Relaxed structures: ThCr4Al8

One point defect at a time was put into ThCr4Al8: Al vacancy (12-fold site); Th-on-Al antisite (12-fold site); Al vacancy (14-fold site). The perfect cell has 26 atoms. Its lattice was held, and the atoms relaxed.

ThCr4Al8 (I4/mmm), spin-polarized, relaxed in PBEsol:
{"group": "I4/mmm", "cell": {"a": 8.94, "c": 4.971}, "sites": [["Al", "8i", 0, 0.3444, 0], ["Al", "8j", 0, 0.2244, 0.5], ["Cr", "8f", 0.25, 0.25, 0.25], ["Th", "2a", 0, 0, 0]]}

A neutral Al vacancy (12-fold site) in ThCr4Al8 (I4/mmm), 26-atom cell, spin-polarized, relaxed in PBEsol:
25
Lattice="4.47 4.47 -2.4855 -4.47 4.47 2.4855 4.47 4.47 7.4564" pbc="T T T"
Th 4.411 4.47 -2.39
Al 4.477 6.562 0
Cr 2.248 6.71 1.244
Al 1.393 4.47 2.389
Th 4.431 4.47 2.39
Al -1.435 4.47 2.454
Al 0.007 6.849 2.485
Al 4.502 7.545 2.521
Al 2.09 8.94 2.494
Cr 2.236 2.252 3.697
Cr -2.222 6.7 3.729
Cr 2.236 6.688 3.697
Cr 6.709 6.721 3.776
Al 2.468 4.47 4.971
Al 0.032 5.865 5.006
Al 4.451 6.424 4.974
Al 3.056 8.94 5
Al 5.827 8.94 5.056
Cr 2.239 6.689 6.261
Al 4.504 7.575 7.423
Al 4.504 10.305 7.423
Al -0.019 6.986 7.459
Al 1.94 8.94 7.453
Cr 2.251 6.702 8.682
Cr 2.251 11.178 8.682

A neutral Th-on-Al antisite (12-fold site) in ThCr4Al8 (I4/mmm), 26-atom cell, spin-polarized, relaxed in PBEsol:
26
Lattice="4.47 4.47 -2.4855 -4.47 4.47 2.4855 4.47 4.47 7.4564" pbc="T T T"
Th 2.445 4.47 0.019
Al 4.527 6.598 -0.005
Cr 2.284 6.689 1.296
Al -1.428 4.47 2.488
Al 0.057 6.813 2.48
Al 4.503 7.563 2.511
Al 1.968 8.94 2.492
Al 1.342 4.47 2.723
Cr 2.267 6.696 3.722
Cr -2.186 6.721 3.781
Al 5.779 8.94 4.77
Al 2.586 4.47 4.982
Al 0.033 5.847 4.996
Al 4.475 6.458 4.965
Th 0.031 8.94 4.986
Al 3.063 8.94 4.964
Cr -2.203 6.714 6.208
Cr 2.238 6.705 6.212
Cr 2.238 11.175 6.212
Th 4.468 4.47 7.444
Al 4.36 7.545 7.413
Al 1.93 8.94 7.448
Al 4.36 10.335 7.413
Al 0.005 6.952 7.45
Cr 2.249 6.695 8.652
Cr 2.249 11.185 8.652
